Relaxed structures: AgGaSSe

Films of AgGaSSe with (010) faces were cut to different thicknesses. Each has the bulk's composition, and bare surfaces. Indices refer to the conventional cell of the ordered crystal (Cc). The in-plane lattice was held at the bulk's, and all atoms relaxed.

AgGaSSe (Cc), relaxed in PBEsol (GPAW):
{"group": "Cc", "cell": {"a": 8.188, "b": 8.208, "c": 6.745, "beta": 126.61}, "sites": [["Ag", "4a", 0.2706, 0.3541, 0.5078], ["Ga", "4a", 0.2561, 0.1221, 0.0051], ["S", "4a", 0.1453, 0.1052, 0.2505], ["Se", "4a", 0.125, 0.3692, 0.7615]]}

The (010) surface of AgGaSSe (Cc), 4.1 Å film, relaxed in PBEsol (GPAW):
8
Lattice="6.8296 -0.015 0 -1.8245 6.4939 0 0 0 15.3682" pbc="T T F"
Se 3.771 2.175 6.019
S -0.768 5.532 6.906
Ga 5.391 3.354 7.262
Ag 3.5 0.127 7.468
Ag 2.587 3.374 7.9
Ga 6.303 0.107 8.106
S 0.144 2.285 8.463
Se 2.859 5.422 9.349

The (010) surface of AgGaSSe (Cc), 8.2 Å film, relaxed in PBEsol (GPAW):
16
Lattice="6.8296 -0.015 0 -1.8245 6.4939 0 0 0 19.4632" pbc="T T F"
Se 3.69 2.47 6.093
S -0.931 5.524 6.766
Ag 3.012 0.26 7.113
Ga 5.483 3.311 7.3
Ag 2.771 2.943 8.471
S 0.2 2.302 8.664
Ga 5.004 6.451 8.658
Se 2.733 5.609 8.828
Se -0.682 5.617 10.636
S 3.615 2.295 10.799
Ga 1.59 6.459 10.805
Ag -0.644 2.95 10.993
Ga 2.069 3.319 12.163
Ag 6.427 0.253 12.35
S 2.483 5.516 12.697
Se 0.275 2.477 13.37

The (010) surface of AgGaSSe (Cc), 12.3 Å film, relaxed in PBEsol (GPAW):
24
Lattice="6.8296 -0.015 0 -1.8245 6.4939 0 0 0 23.5583" pbc="T T F"
Se 3.675 2.467 6.081
S -0.936 5.557 6.845
Ag 3.031 0.28 7.179
Ga 5.454 3.337 7.292
Ag 2.784 2.966 8.454
S 0.233 2.326 8.555
Ga 6.816 0.005 8.724
Se 2.733 5.607 8.899
Ag 5.784 3.132 10.53
S 3.465 2.24 10.794
Se -0.757 5.731 10.762
Ga 1.572 6.411 10.869
Ga 2.484 3.164 12.689
Se 0.155 2.484 12.796
S 2.553 5.487 12.764
Ag 4.872 6.379 13.028
Se 3.645 2.36 14.659
Ga 5.904 3.252 14.835
S -0.679 5.573 15.004
Ag 1.871 6.213 15.104
Ga 6.367 0.09 16.266
Ag 2.118 3.527 16.38
S -0.024 2.31 16.714
Se 2.763 5.714 17.477
